Crystal record: VMoGe3As (Cm)

This crystal was built from MoGe2 (I4/mmm) by making a 2 + 2 superlattice of Mo and V (110) planes, then replacing 25% of the Ge by Si in an ordered pattern, then replacing Si by As.

The geometry is from r2SCAN (our DFT code, 500 eV cutoff) under symmetry constraints. Single-point runs followed with the hybrid HSE06 (our DFT code). Values from PBEsol (VASP) and the machine-learned potential MACE-MPA-0 follow a separate relaxation.

Computing times, on virtual CPUs of a shared AMD EPYC server
Method | k-points | One run
r2SCAN (our DFT code) | 7×7×3 | 2.4 min on 1 CPU
r2SCAN (GPAW) | 7×7×3 | not given
PBEsol (VASP) | 7×7×3 | not given
TASK (VASP) | 7×7×3 | not given
r2SCAN+SOC (our DFT code) | 7×7×3 | 3.4 min on 2 CPUs
HSE06 (our DFT code) | 7×7×3 | 4.2 min on 6 CPUs
MACE-MPA-0 | n/a | under 1 s on 1 CPU
One run is the wall time to compute the 12-atom cell from scratch, at fixed geometry with those k-points, plus any analysis of its bands, orbitals and charges, which differs between methods.

HSE06 tends to make a metal's bands too wide and its moments too large, so a GGA is often nearer to measurement. The density of states is a broadened average over interpolated bands, and can be 20% or more from the value at the Fermi level itself.

The crystal is monoclinic (Cm). Its primitive cell in fractional coordinates:
a, b, c = 4.673, 4.71, 9.34 Å; α, β, γ = 90.01°, 90°, 119.74°
Ge 0.3352 0.6705 0.0031
Ge 0.842 0.6839 0.2469
Ge 0.8391 0.6782 0.7525
Ge 0.6666 0.3331 0.4968
Ge 0.158 0.3159 0.2467
Ge 0.161 0.3219 0.7543
As 0.3439 0.6878 0.4966
As 0.6525 0.3049 0.0032
V 0.0022 0.0044 0.998
V 0.5001 0.0002 0.2524
Mo 0.9999 0.9998 0.5026
Mo 0.4997 0.9994 0.7469

At 0 K, MACE-MPA-0 finds no imaginary vibration in a supercell of 48 atoms.

Formation energy (eV/atom): r2SCAN gives −0.105, PBEsol gives −0.235, MACE-MPA-0 gives −0.110
Volume per atom (Å³): r2SCAN gives 14.88, PBEsol gives 14.67, MACE-MPA-0 gives 15.31
Bulk modulus (GPa): MACE-MPA-0 gives 128
Density of states within 0.4 eV of E_F (states/eV per atom): r2SCAN gives 0.33, HSE06 gives 0.20, PBEsol gives 0.39

It has no band gap in r2SCAN, and the states at the Fermi level are mainly V d and Mo d. It has none in HSE06 either.